Relaxed structures: HfAl2

One point defect at a time was put into HfAl2: Hf-on-Al antisite (site 1 of 2); Hf vacancy; B interstitial. The perfect cell has 36 atoms. Its lattice was held, and the atoms relaxed.

A neutral Hf-on-Al antisite (site 1 of 2) in HfAl2 (P63/mmc), 36-atom cell, relaxed in r2SCAN:
{"group": "Amm2", "cell": {"a": 8.662, "b": 15.683, "c": 9.055}, "sites": [["Al", "2a", 0, 0, 0.172], ["Al", "4c", 0.2483, 0, 0.0055], ["Al", "4d", 0, 0.0815, 0.414], ["Al", "4d", 0, 0.0861, 0.9175], ["Al", "4d", 0, 0.1661, 0.6709], ["Al", "4d", 0, 0.2477, 0.9153], ["Al", "4e", 0.5, 0.0823, 0.578], ["Al", "4e", 0.5, 0.0852, 0.0878], ["Al", "4e", 0.5, 0.1668, 0.3284], ["Al", "4e", 0.5, 0.2479, 0.084], ["Al", "8f", 0.2492, 0.167, 0.4979], ["Hf", "2b", 0.5, 0, 0.8277], ["Hf", "4c", 0.1867, 0, 0.6681], ["Hf", "4c", 0.3123, 0, 0.3353], ["Hf", "8f", 0.1838, 0.1677, 0.1682], ["Hf", "8f", 0.3149, 0.1668, 0.8315]]}

A neutral Hf-on-Al antisite (site 1 of 2) in HfAl2 (P63/mmc), 36-atom cell, relaxed in PBE:
{"group": "Amm2", "cell": {"a": 8.719, "b": 15.752, "c": 9.094}, "sites": [["Al", "2a", 0, 0, 0.828], ["Al", "4c", 0.2484, 0, 0.9944], ["Al", "4d", 0, 0.0815, 0.5859], ["Al", "4d", 0, 0.086, 0.0825], ["Al", "4d", 0, 0.166, 0.3291], ["Al", "4d", 0, 0.2477, 0.0846], ["Al", "4e", 0.5, 0.0823, 0.4221], ["Al", "4e", 0.5, 0.0852, 0.9119], ["Al", "4e", 0.5, 0.1669, 0.6716], ["Al", "4e", 0.5, 0.2479, 0.9161], ["Al", "8f", 0.2493, 0.1671, 0.5022], ["Hf", "2b", 0.5, 0, 0.1719], ["Hf", "4c", 0.1868, 0, 0.3319], ["Hf", "4c", 0.3124, 0, 0.6646], ["Hf", "8f", 0.1835, 0.1678, 0.8317], ["Hf", "8f", 0.3152, 0.1666, 0.1688]]}

A neutral Hf vacancy in HfAl2 (P63/mmc), 36-atom cell, relaxed in PBE:
{"group": "P31m", "cell": {"a": 9.094, "c": 8.719}, "sites": [["Al", "3c", 0, 0.4948, 0.752], ["Al", "3c", 0, 0.6606, 0.5], ["Al", "3c", 0, 0.6657, 0.9997], ["Al", "3c", 0, 0.836, 0.246], ["Al", "6d", 0.1649, 0.3364, 0.7515], ["Al", "6d", 0.169, 0.6626, 0.2493], ["Hf", "1a", 0, 0, 0.9277], ["Hf", "2b", "1/3", "2/3", 0.565], ["Hf", "2b", "1/3", "2/3", 0.937], ["Hf", "3c", 0, 0.3256, 0.4366], ["Hf", "3c", 0, 0.3308, 0.0652]]}

A neutral B interstitial in HfAl2 (P63/mmc), 36-atom cell, relaxed in r2SCAN:
37
Lattice="0 0 8.6618 0 9.0545 0 -7.8415 4.5273 0" pbc="T T T"
Al -2.601 4.51 0.01
Al -0.053 9.037 0.01
Hf -5.248 12.059 0.526
Hf -0.003 3.001 0.567
Hf -2.652 7.529 0.567
Al -6.524 5.277 2.127
Al -3.972 5.277 2.127
Al -5.248 7.539 2.126
Al -6.598 9.86 2.052
Al -3.898 9.86 2.052
Al -2.602 2.984 2.153
Al -1.295 5.297 2.175
Al -0.052 7.511 2.153
Al -1.359 9.824 2.175
Hf -5.248 3.087 3.684
Hf -7.733 7.549 3.785
Hf -2.763 7.549 3.785
Al -2.616 4.507 4.336
B -5.248 7.644 4.3
Al -0.039 9.035 4.336
Al -5.248 9.605 4.258
Hf -2.593 1.53 4.874
Hf -0.062 6.058 4.874
Hf -5.248 5.687 5.016
Al -6.534 8.239 6.359
Al -3.962 8.239 6.359
Al -0.017 1.509 6.519
Al -1.246 3.744 6.497
Al -2.637 6.037 6.519
Al -1.409 8.271 6.497
Al -3.933 3.681 6.558
Al -5.248 10.583 6.591
Al -6.563 12.735 6.558
Hf -5.248 5.986 8.129
Hf -0.041 6.03 8.097
Hf -2.613 10.557 8.097
Al -5.248 8.98 8.6

A neutral B interstitial in HfAl2 (P63/mmc), 36-atom cell, relaxed in PBE:
37
Lattice="0 0 8.7194 0 9.0945 0 -7.876 4.5472 0" pbc="T T T"
Al -2.61 4.529 0.012
Al -0.056 9.076 0.012
Hf -5.271 12.112 0.53
Hf -0.004 3.014 0.575
Hf -2.662 7.562 0.575
Al -6.554 5.303 2.139
Al -3.988 5.303 2.139
Al -5.271 7.572 2.133
Al -6.627 9.903 2.06
Al -3.915 9.903 2.06
Al -2.613 2.998 2.17
Al -1.301 5.32 2.194
Al -0.053 7.545 2.17
Al -1.365 9.867 2.194
Hf -5.271 3.109 3.699
Hf -7.759 7.583 3.809
Hf -2.784 7.583 3.809
B -5.271 7.68 4.312
Al -5.271 9.655 4.286
Al -2.63 4.528 4.367
Al -0.036 9.075 4.367
Hf -2.601 1.537 4.909
Hf -0.065 6.084 4.909
Hf -5.271 5.711 5.061
Al -6.562 8.272 6.395
Al -3.98 8.272 6.395
Al -1.25 3.761 6.542
Al -1.416 8.308 6.542
Al -0.017 1.516 6.566
Al -3.948 3.693 6.605
Al -2.649 6.063 6.566
Al -5.271 10.625 6.641
Al -6.594 12.788 6.605
Hf -5.271 6.013 8.183
Hf -0.044 6.057 8.151
Hf -2.622 10.604 8.151
Al -5.271 9.014 8.654
